Relaxed structures: Co

In pure Co, one Co atom in 27 was replaced by Cu, Pt or Au. All runs used one cell of 27 atoms, in which the atoms and the lattice relaxed.

Pt substituting for Co in Co (Fm-3m), 1 in 27, spin-polarized, relaxed in PBE (VASP):
{"group": "Fm-3m", "cell": {"a": 10.623}, "sites": [["Co", "24e", 0, 0, 0.3337], ["Co", "32f", 0.1667, 0.1667, 0.3333], ["Co", "48h", 0, 0.1699, 0.1699], ["Pt", "4a", 0, 0, 0]]}

Au substituting for Co in Co (Fm-3m), 1 in 27, spin-polarized, relaxed in PBE (VASP):
{"group": "Fm-3m", "cell": {"a": 10.641}, "sites": [["Au", "4a", 0, 0, 0], ["Co", "24e", 0, 0, 0.3333], ["Co", "32f", 0.1668, 0.1668, 0.3332], ["Co", "48h", 0, 0.1714, 0.1714]]}
